Relaxed structures: Bi2Sb4S3Te6

Sheets with different numbers of layers were taken from layered Bi2Sb4S3Te6, stacked as in the bulk. Each sheet stands free in vacuum, and its atoms and in-plane lattice relaxed.

Bi2Sb4S3Te6 (Cm), relaxed in rVV10 (our DFT code):
{"group": "Cm", "cell": {"a": 20.389, "b": 4.281, "c": 13.887, "beta": 127.92}, "sites": [["Bi", "2a", 0.3042, 0.5, 0.8167], ["Bi", "2a", 0.4737, 0, 0.1209], ["S", "2a", 0.0071, 0, 0.9947], ["S", "2a", 0.0314, 0, 0.7398], ["S", "2a", 0.2996, 0, 0.9417], ["Sb", "2a", 0.0247, 0.5, 0.8641], ["Sb", "2a", 0.1312, 0, 0.4712], ["Sb", "2a", 0.1953, 0, 0.1871], ["Sb", "2a", 0.3729, 0.5, 0.5422], ["Te", "2a", 0.1141, 0.5, 0.6119], ["Te", "2a", 0.1697, 0.5, 0.3375], ["Te", "2a", 0.2144, 0.5, 0.0514], ["Te", "2a", 0.3293, 0, 0.6682], ["Te", "2a", 0.3849, 0, 0.3984], ["Te", "2a", 0.4475, 0.5, 0.2544]]}

Bi2Sb4S3Te6 (Cm), relaxed in r2SCAN+D3(BJ) (our DFT code):
{"group": "Cm", "cell": {"a": 20.572, "b": 4.188, "c": 13.776, "beta": 129.04}, "sites": [["Bi", "2a", 0.0248, 0.5, 0.879], ["Bi", "2a", 0.1947, 0, 0.1846], ["S", "2a", 0.1976, 0.5, 0.0592], ["S", "2a", 0.4732, 0.5, 0.2598], ["S", "2a", 0.4916, 0.5, 0.0041], ["Sb", "2a", 0.1292, 0, 0.4575], ["Sb", "2a", 0.3064, 0.5, 0.8113], ["Sb", "2a", 0.3657, 0.5, 0.5308], ["Sb", "2a", 0.4777, 0, 0.1347], ["Te", "2a", 0.048, 0, 0.7449], ["Te", "2a", 0.1186, 0.5, 0.6008], ["Te", "2a", 0.1701, 0.5, 0.3319], ["Te", "2a", 0.2899, 0, 0.9474], ["Te", "2a", 0.3306, 0, 0.6631], ["Te", "2a", 0.3818, 0, 0.391]]}

A sheet of Bi2Sb4S3Te6 (Cm), 1 layer, relaxed in HSE06+D3 (VASP):
15
Lattice="4.1547 0 0 -2.0773 10.791 0 0 0 20.6687" pbc="T T F"
Te 2.077 5.984 6.62
Te 0 2.252 6.756
S 0 9.648 7.008
Sb 0 4.73 8.315
Bi 2.077 8.498 8.344
Bi 2.077 1.072 8.598
Te 0 7.157 10.32
Te 2.077 3.652 10.4
S 2.077 10.735 10.491
Sb 0 9.601 12.141
Sb 0 2.407 12.409
Sb 2.077 6.144 12.413
S 2.077 8.468 13.509
Te 2.077 1.145 14.069
Te 0 4.835 14.098

A sheet of Bi2Sb4S3Te6 (Cm), 1 layer, relaxed in rVV10 (our DFT code):
15
Lattice="4.2481 0 0 -2.1241 11.016 0 0 0 20.6687" pbc="T T F"
Te 2.124 6.127 6.524
Te 0 2.28 6.67
S 0 9.848 6.934
Sb 0 4.829 8.247
Bi 2.124 8.679 8.305
Bi 2.124 1.087 8.558
Te 0 7.309 10.311
Te 2.124 3.722 10.398
S 2.124 10.98 10.486
Sb 0 9.806 12.2
Sb 0 2.444 12.441
Sb 2.124 6.269 12.471
S 2.124 8.659 13.601
Te 2.124 1.16 14.156
Te 0 4.93 14.188

A sheet of Bi2Sb4S3Te6 (Cm), 1 layer, relaxed in r2SCAN+D3(BJ) (our DFT code):
15
Lattice="4.1746 0 0 -2.0873 10.8182 0 0 0 20.6687" pbc="T T F"
Te 2.087 5.999 6.603
Te 0 2.247 6.741
S 0 9.663 6.978
Sb 0 4.74 8.312
Bi 2.087 8.52 8.329
Bi 2.087 1.065 8.589
Te 0 7.184 10.314
Te 2.087 3.647 10.403
S 2.087 10.771 10.488
Sb 0 9.634 12.154
Sb 0 2.414 12.423
Sb 2.087 6.163 12.413
S 2.087 8.497 13.528
Te 2.087 1.145 14.099
Te 0 4.858 14.116

A sheet of Bi2Sb4S3Te6 (Cm), 2 layers, relaxed in HSE06+D3 (VASP):
30
Lattice="4.1595 0 0 -2.0798 10.7914 0 0 0 30.7464" pbc="T T F"
Te 2.08 5.978 6.56
Te 0 2.251 6.697
S 0 9.65 6.934
Sb 0 4.731 8.264
Bi 2.08 8.497 8.261
Bi 2.08 1.072 8.532
Te 0 7.167 10.24
Te 2.08 3.646 10.338
S 2.08 10.747 10.441
Sb 0 9.613 12.078
Sb 0 2.381 12.338
Sb 2.08 6.159 12.319
S 2.08 8.475 13.442
Te 2.08 1.128 14.009
Te 0 4.852 14.003
Te 0 7.487 16.752
Te 2.08 3.716 16.924
S 0 0.334 17.149
Sb 2.08 6.229 18.457
Bi 0 9.975 18.483
Bi 0 2.548 18.769
Te 0 5.14 20.53
Te 2.08 8.645 20.457
S 2.08 1.441 20.674
Sb 0 0.295 22.295
Sb 2.08 3.883 22.536
Sb 0 7.63 22.562
S 0 9.945 23.66
Te 0 2.637 24.206
Te 2.08 6.32 24.233

A sheet of Bi2Sb4S3Te6 (Cm), 2 layers, relaxed in rVV10 (our DFT code):
30
Lattice="4.2626 0 0 -2.1313 11.0476 0 0 0 30.7464" pbc="T T F"
Te 2.131 6.139 6.507
Te 0 2.296 6.666
S 0 9.897 6.897
Sb 0 4.855 8.244
Bi 2.131 8.717 8.246
Bi 2.131 1.096 8.538
Te 0 7.36 10.256
Te 2.131 3.729 10.384
S 2.131 11.012 10.474
Sb 0 9.845 12.182
Sb 0 2.409 12.418
Sb 2.131 6.312 12.386
S 2.131 8.688 13.586
Te 0 4.976 14.104
Te 2.131 1.136 14.155
Te 0 7.699 16.593
Te 2.131 3.772 16.827
S 0 0.336 17.031
Sb 2.131 6.394 18.339
Bi 0 10.216 18.405
Bi 0 2.587 18.72
Te 2.131 8.854 20.404
Te 0 5.255 20.48
S 2.131 1.482 20.642
Sb 0 0.293 22.327
Sb 2.131 3.953 22.522
Sb 0 7.802 22.576
S 0 10.18 23.713
Te 0 2.688 24.247
Te 2.131 6.455 24.271

A sheet of Bi2Sb4S3Te6 (Cm), 2 layers, relaxed in r2SCAN+D3(BJ) (our DFT code):
30
Lattice="4.1814 0 0 -2.0907 10.8215 0 0 0 30.7464" pbc="T T F"
Te 2.091 5.99 6.55
Te 0 2.243 6.695
S 0 9.668 6.913
Sb 0 4.742 8.27
Bi 2.091 8.521 8.252
Bi 2.091 1.062 8.535
Te 0 7.195 10.24
Te 2.091 3.639 10.353
S 2.091 10.775 10.444
Sb 0 9.642 12.105
Sb 2.091 6.177 12.321
Sb 0 2.377 12.361
S 2.091 8.502 13.479
Te 0 4.873 14.019
Te 2.091 1.117 14.051
Te 0 7.521 16.71
Te 2.091 3.713 16.918
S 0 0.332 17.108
Sb 2.091 6.256 18.437
Bi 0 10.008 18.453
Bi 0 2.544 18.77
Te 2.091 8.686 20.44
Te 0 5.15 20.518
S 2.091 1.457 20.672
Sb 0 0.304 22.307
Sb 2.091 3.895 22.536
Sb 0 7.658 22.55
S 0 9.981 23.674
Te 0 2.648 24.224
Te 2.091 6.352 24.238
